Relaxed structures: TaW3S5Te3

In TaW3S5Te3, every W atom was replaced by Mo or Re. Each began in the structure of TaW3S5Te3, and the atoms and the lattice relaxed within its symmetry.

TaW3S5Te3 (Pm), relaxed in rev-vdW-DF2 (Quantum ESPRESSO):
{"group": "Pm", "cell": {"a": 5.753, "b": 3.294, "c": 13.322, "beta": 92.66}, "sites": [["S", "1a", 0.2864, 0, 0.1443], ["S", "1a", 0.6955, 0, 0.6218], ["S", "1a", 0.7164, 0, 0.8542], ["S", "1b", 0.1866, 0.5, 0.6273], ["S", "1b", 0.8098, 0.5, 0.3653], ["Ta", "1a", 0.3765, 0, 0.7381], ["Te", "1a", 0.314, 0, 0.4024], ["Te", "1b", 0.211, 0.5, 0.8938], ["Te", "1b", 0.7814, 0.5, 0.1044], ["W", "1a", 0.6309, 0, 0.2545], ["W", "1b", 0.1285, 0.5, 0.2538], ["W", "1b", 0.863, 0.5, 0.7403]]}

TaMo3S5Te3 (Pm), relaxed in r2SCAN+D3(BJ) (VASP):
{"group": "Pm", "cell": {"a": 5.758, "b": 3.295, "c": 13.27, "beta": 92.79}, "sites": [["Mo", "1a", 0.628, 0, 0.2542], ["Mo", "1b", 0.126, 0.5, 0.2539], ["Mo", "1b", 0.8655, 0.5, 0.7406], ["S", "1a", 0.2835, 0, 0.1457], ["S", "1a", 0.6974, 0, 0.6228], ["S", "1a", 0.7191, 0, 0.8533], ["S", "1b", 0.1907, 0.5, 0.6288], ["S", "1b", 0.8075, 0.5, 0.3637], ["Ta", "1a", 0.3806, 0, 0.7376], ["Te", "1a", 0.3111, 0, 0.3997], ["Te", "1b", 0.2128, 0.5, 0.8928], ["Te", "1b", 0.7779, 0.5, 0.107]]}

TaMo3S5Te3 (Pm), relaxed in rev-vdW-DF2 (Quantum ESPRESSO):
{"group": "Pm", "cell": {"a": 5.759, "b": 3.29, "c": 13.292, "beta": 92.87}, "sites": [["Mo", "1a", 0.6291, 0, 0.2543], ["Mo", "1b", 0.1268, 0.5, 0.2536], ["Mo", "1b", 0.8643, 0.5, 0.7406], ["S", "1a", 0.2839, 0, 0.1447], ["S", "1a", 0.6957, 0, 0.6219], ["S", "1a", 0.7183, 0, 0.8543], ["S", "1b", 0.1885, 0.5, 0.6273], ["S", "1b", 0.8089, 0.5, 0.3645], ["Ta", "1a", 0.3795, 0, 0.7376], ["Te", "1a", 0.3137, 0, 0.4019], ["Te", "1b", 0.2126, 0.5, 0.8948], ["Te", "1b", 0.7787, 0.5, 0.1044]]}

TaRe3S5Te3 (Pm), relaxed in rev-vdW-DF2 (Quantum ESPRESSO):
{"group": "Pm", "cell": {"a": 5.751, "b": 3.24, "c": 13.391, "beta": 93.7}, "sites": [["Re", "1a", 0.6734, 0, 0.2577], ["Re", "1b", 0.0787, 0.5, 0.2547], ["Re", "1b", 0.8652, 0.5, 0.7395], ["S", "1a", 0.2951, 0, 0.161], ["S", "1a", 0.6939, 0, 0.6218], ["S", "1a", 0.7226, 0, 0.8522], ["S", "1b", 0.1754, 0.5, 0.6248], ["S", "1b", 0.8085, 0.5, 0.3778], ["Ta", "1a", 0.3772, 0, 0.7372], ["Te", "1a", 0.3249, 0, 0.3904], ["Te", "1b", 0.2147, 0.5, 0.8884], ["Te", "1b", 0.7704, 0.5, 0.0945]]}
